Relaxed structures: CdHg3SeTe3

In CdHg3SeTe3, every Hg atom was replaced by Mg, Zn or Pb. Each began in the structure of CdHg3SeTe3, and the atoms and the lattice relaxed within its symmetry.

CdPb3SeTe3 (P4/mmm), held on the lattice of CdHg3SeTe3, relaxed in PBEsol (Quantum ESPRESSO):
{"group": "P4/mmm", "cell": {"a": 5.939, "c": 5.919}, "sites": [["Cd", "1b", 0, 0, 0.5], ["Pb", "1d", 0.5, 0.5, 0.5], ["Pb", "2f", 0, 0.5, 0], ["Se", "1a", 0, 0, 0], ["Te", "1c", 0.5, 0.5, 0], ["Te", "2e", 0, 0.5, 0.5]]}
